Relaxed structures: In4AsSb3

In In4AsSb3, a fraction x of the Sb atoms was replaced by P. Every composition used one cell of 8 atoms with 3 of these sites, and the atoms and the lattice relaxed.

In4AsSb3 (Amm2), relaxed in PBE (VASP):
{"group": "Amm2", "cell": {"a": 4.621, "b": 9.251, "c": 13.019}, "sites": [["As", "2a", 0, 0, 0.3753], ["In", "2b", 0.5, 0, 0.0006], ["In", "2b", 0.5, 0, 0.4917], ["In", "4d", 0, 0.2399, 0.2544], ["Sb", "2a", 0, 0, 0.8738], ["Sb", "4e", 0.5, 0.2494, 0.6249]]}

In4AsSb3 (Amm2), relaxed in LDA (GPAW):
{"group": "Amm2", "cell": {"a": 4.487, "b": 8.978, "c": 12.61}, "sites": [["As", "2a", 0, 0, 0.3756], ["In", "2b", 0.5, 0, 0.0005], ["In", "2b", 0.5, 0, 0.4917], ["In", "4d", 0, 0.2399, 0.2543], ["Sb", "2a", 0, 0, 0.8736], ["Sb", "4e", 0.5, 0.249, 0.625]]}

In4AsSb2P (Pm), relaxed in PBE (VASP):
{"group": "Pm", "cell": {"a": 7.762, "b": 4.505, "c": 7.791, "beta": 109.13}, "sites": [["As", "1a", 0.3743, 0, 0.6235], ["In", "1a", 0.4949, 0, 0.9845], ["In", "1a", 0.9997, 0, 0.5177], ["In", "1b", 0.5123, 0.5, 0.5169], ["In", "1b", 0.9921, 0.5, 0.9776], ["P", "1b", 0.8751, 0.5, 0.6248], ["Sb", "1a", 0.8764, 0, 0.1273], ["Sb", "1b", 0.3752, 0.5, 0.1278]]}

In4AsSb2P (Pm), relaxed in LDA (GPAW):
{"group": "Pm", "cell": {"a": 7.539, "b": 4.378, "c": 7.571, "beta": 109.09}, "sites": [["As", "1a", 0.3741, 0, 0.623], ["In", "1a", 0.0001, 0, 0.5175], ["In", "1a", 0.4949, 0, 0.9847], ["In", "1b", 0.5118, 0.5, 0.5167], ["In", "1b", 0.9921, 0.5, 0.9779], ["P", "1b", 0.8751, 0.5, 0.624], ["Sb", "1a", 0.8767, 0, 0.1279], ["Sb", "1b", 0.3752, 0.5, 0.1283]]}
